Relaxed structures: Ir4Co

One point defect at a time was put into Ir4Co: Ir vacancy; Co-on-Ir antisite; C interstitial. The perfect cell has 30 atoms. Its lattice was held, and the atoms relaxed.

Ir4Co (C2/m), spin-polarized, relaxed in r2SCAN:
{"group": "C2/m", "cell": {"a": 8.472, "b": 3.804, "c": 5.991, "beta": 135.0}, "sites": [["Co", "2a", 0, 0, 0], ["Ir", "4i", 0.1033, 0.5, 0.8042], ["Ir", "4i", 0.2012, 0, 0.5978]]}

Ir4Co (started in C2/m), spin-polarized, relaxed in PBEsol (doubtful: it relaxed to a cell whose proportions differ from the given one's by over 8%):
{"group": "I4/m", "cell": {"a": 5.958, "c": 3.765}, "sites": [["Co", "2a", 0, 0, 0], ["Ir", "8h", 0.1017, 0.2975, 0.5]]}

A neutral Ir vacancy in Ir4Co (C2/m), 30-atom cell, spin-polarized, relaxed in r2SCAN:
29
Lattice="-2.9954 2.9954 -5.7057 2.9954 -2.9954 -5.7057 -5.9908 -5.9908 0" pbc="T T T"
Ir -5.362 -4.22 -9.508
Co -3.022 -3.025 -9.529
Ir -0.623 -1.784 -9.51
Ir -3.609 -4.786 -7.624
Ir -7.173 -3.592 -7.591
Ir -1.209 -3.607 -7.611
Ir -4.797 -2.373 -7.582
Ir 1.203 -2.37 -7.614
Ir -2.383 -1.201 -7.607
Co 0 -0.003 -7.613
Ir -4.171 -6.606 -5.706
Ir -1.788 -5.402 -5.706
Ir -5.395 -4.22 -5.706
Ir 0.619 -4.192 -5.706
Co -8.915 -2.961 -5.706
Co -3.008 -3.019 -5.706
Ir -0.628 -1.781 -5.706
Ir -4.226 -0.625 -5.706
Ir -1.797 0.636 -5.706
Ir -3.609 -4.786 -3.788
Ir -7.173 -3.592 -3.82
Ir -1.209 -3.607 -3.8
Ir -4.797 -2.373 -3.829
Ir 1.203 -2.37 -3.797
Ir -2.383 -1.201 -3.805
Co 0 -0.003 -3.798
Ir -5.362 -4.22 -1.903
Co -3.022 -3.025 -1.882
Ir -0.623 -1.784 -1.901

A neutral Ir vacancy in Ir4Co (C2/m), 30-atom cell, spin-polarized, relaxed in PBEsol (doubtful: it relaxed to a cell whose proportions differ from the given one's by over 8%):
29
Lattice="-2.979 2.979 -5.6482 2.979 -2.979 -5.6482 -5.9579 -5.9579 0" pbc="T T T"
Ir -5.329 -4.211 -9.438
Co -2.998 -2.991 -9.408
Ir -0.607 -1.765 -9.415
Co -5.951 -5.956 -7.533
Ir -3.578 -4.75 -7.544
Ir -7.142 -3.559 -7.516
Ir -1.217 -3.58 -7.536
Ir -4.765 -2.371 -7.513
Ir 1.209 -2.368 -7.54
Ir -2.382 -1.202 -7.532
Ir -4.163 -6.559 -5.648
Ir -1.737 -5.393 -5.648
Ir -5.383 -4.198 -5.648
Ir 0.605 -4.175 -5.648
Co -8.89 -2.97 -5.648
Co -2.994 -2.987 -5.648
Ir -0.608 -1.762 -5.648
Ir -4.243 -0.614 -5.648
Ir -1.788 0.609 -5.648
Co -5.951 -5.956 -3.763
Ir -3.578 -4.75 -3.753
Ir -7.142 -3.559 -3.78
Ir -1.217 -3.58 -3.76
Ir -4.765 -2.371 -3.783
Ir 1.209 -2.368 -3.757
Ir -2.382 -1.202 -3.765
Ir -5.329 -4.211 -1.859
Co -2.998 -2.991 -1.889
Ir -0.607 -1.765 -1.881

A neutral Co-on-Ir antisite in Ir4Co (C2/m), 30-atom cell, spin-polarized, relaxed in r2SCAN:
30
Lattice="-2.9954 2.9954 -5.7057 2.9954 -2.9954 -5.7057 -5.9908 -5.9908 0" pbc="T T T"
Ir -5.36 -4.211 -9.513
Co -3.004 -3.015 -9.528
Ir -0.621 -1.789 -9.508
Co -5.988 -5.99 -7.609
Ir -3.613 -4.783 -7.613
Ir -7.186 -3.597 -7.595
Ir -1.208 -3.616 -7.61
Ir -4.8 -2.369 -7.589
Ir 1.203 -2.378 -7.608
Ir -2.38 -1.205 -7.609
Ir -4.186 -6.61 -5.706
Ir -1.782 -5.392 -5.706
Ir -5.387 -4.214 -5.706
Ir 0.622 -4.197 -5.706
Co -8.946 -2.979 -5.706
Co -3.007 -2.993 -5.706
Co -6.604 -1.777 -5.706
Ir -0.625 -1.787 -5.706
Ir -4.221 -0.622 -5.706
Ir -1.792 0.626 -5.706
Co -5.988 -5.99 -3.803
Ir -3.613 -4.783 -3.798
Ir -7.186 -3.597 -3.817
Ir -1.208 -3.616 -3.801
Ir -4.8 -2.369 -3.823
Ir 1.203 -2.378 -3.803
Ir -2.38 -1.205 -3.803
Ir -5.36 -4.211 -1.898
Co -3.004 -3.015 -1.883
Ir -0.621 -1.789 -1.904

A neutral Co-on-Ir antisite in Ir4Co (C2/m), 30-atom cell, spin-polarized, relaxed in PBEsol (doubtful: it relaxed to a cell whose proportions differ from the given one's by over 8%):
30
Lattice="-2.979 2.979 -5.6482 2.979 -2.979 -5.6482 -5.9579 -5.9579 0" pbc="T T T"
Ir -5.33 -4.196 -9.43
Co -2.987 -2.991 -9.42
Ir -0.609 -1.772 -9.413
Co -5.956 -5.956 -7.533
Ir -3.583 -4.75 -7.531
Ir -7.153 -3.572 -7.523
Ir -1.211 -3.585 -7.532
Ir -4.773 -2.366 -7.511
Ir 1.208 -2.37 -7.535
Ir -2.379 -1.205 -7.528
Ir -4.176 -6.56 -5.648
Ir -1.747 -5.383 -5.648
Ir -5.369 -4.182 -5.648
Ir 0.61 -4.177 -5.648
Co -8.906 -2.971 -5.648
Co -2.987 -2.982 -5.648
Co -6.559 -1.773 -5.648
Ir -0.607 -1.771 -5.648
Ir -4.218 -0.608 -5.648
Ir -1.78 0.608 -5.648
Co -5.956 -5.956 -3.764
Ir -3.583 -4.75 -3.765
Ir -7.153 -3.572 -3.773
Ir -1.211 -3.585 -3.764
Ir -4.773 -2.366 -3.785
Ir 1.208 -2.37 -3.761
Ir -2.379 -1.205 -3.768
Ir -5.33 -4.196 -1.866
Co -2.987 -2.991 -1.877
Ir -0.609 -1.772 -1.884

A neutral C interstitial in Ir4Co (C2/m), 30-atom cell, spin-polarized, relaxed in r2SCAN:
{"group": "C2/m", "cell": {"a": 8.472, "b": 11.411, "c": 8.472, "beta": 90.0}, "sites": [["C", "2c", 0, 0, 0.5], ["Co", "2a", 0, 0, 0], ["Co", "2d", 0, 0.5, 0.5], ["Co", "4g", 0, 0.3335, 0], ["Co", "4h", 0, 0.1713, 0.5], ["Ir", "4i", 0.0968, 0.5, 0.7991], ["Ir", "4i", 0.1036, 0, 0.2879], ["Ir", "4i", 0.2002, 0.5, 0.097], ["Ir", "4i", 0.2125, 0, 0.6036], ["Ir", "8j", 0.0978, 0.3318, 0.2974], ["Ir", "8j", 0.0986, 0.168, 0.8035], ["Ir", "8j", 0.1973, 0.3309, 0.5983], ["Ir", "8j", 0.202, 0.1672, 0.0984]]}

A neutral C interstitial in Ir4Co (C2/m), 30-atom cell, spin-polarized, relaxed in PBEsol (doubtful: it relaxed to a cell whose proportions differ from the given one's by over 8%):
{"group": "C2/m", "cell": {"a": 8.426, "b": 11.296, "c": 8.426, "beta": 90.0}, "sites": [["C", "2c", 0, 0, 0.5], ["Co", "2a", 0, 0, 0], ["Co", "2d", 0, 0.5, 0.5], ["Co", "4g", 0, 0.333, 0], ["Co", "4h", 0, 0.1706, 0.5], ["Ir", "4i", 0.0966, 0.5, 0.7999], ["Ir", "4i", 0.104, 0, 0.2878], ["Ir", "4i", 0.1991, 0.5, 0.0968], ["Ir", "4i", 0.2127, 0, 0.6037], ["Ir", "8j", 0.0978, 0.3315, 0.2988], ["Ir", "8j", 0.0988, 0.1679, 0.8045], ["Ir", "8j", 0.196, 0.3309, 0.5986], ["Ir", "8j", 0.2006, 0.1674, 0.0981]]}
